Relaxed structures: HfS2

Biaxial strain was applied to a sheet of HfS2 in its plane. Positive strain is tensile. Only the atoms relaxed in the strained cells.

A sheet of HfS2, -1.5% biaxial strain in its plane, relaxed in r2SCAN (GPAW):
3
Lattice="3.5914 0 0 -1.7957 3.1102 0 0 0 15.9081" pbc="T T F"
S 1.796 1.037 6.495
Hf 0 0 7.954
S 0 2.073 9.413

A sheet of HfS2, +1.5% biaxial strain in its plane, relaxed in r2SCAN (GPAW):
3
Lattice="3.7007 0 0 -1.8504 3.2049 0 0 0 15.9081" pbc="T T F"
S 1.85 1.068 6.544
Hf 0 0 7.954
S 0 2.137 9.364

A sheet of HfS2, +3% biaxial strain in its plane, relaxed in r2SCAN (GPAW):
3
Lattice="3.7554 0 0 -1.8777 3.2523 0 0 0 15.9081" pbc="T T F"
S 1.878 1.084 6.57
Hf 0 0 7.954
S 0 2.168 9.338
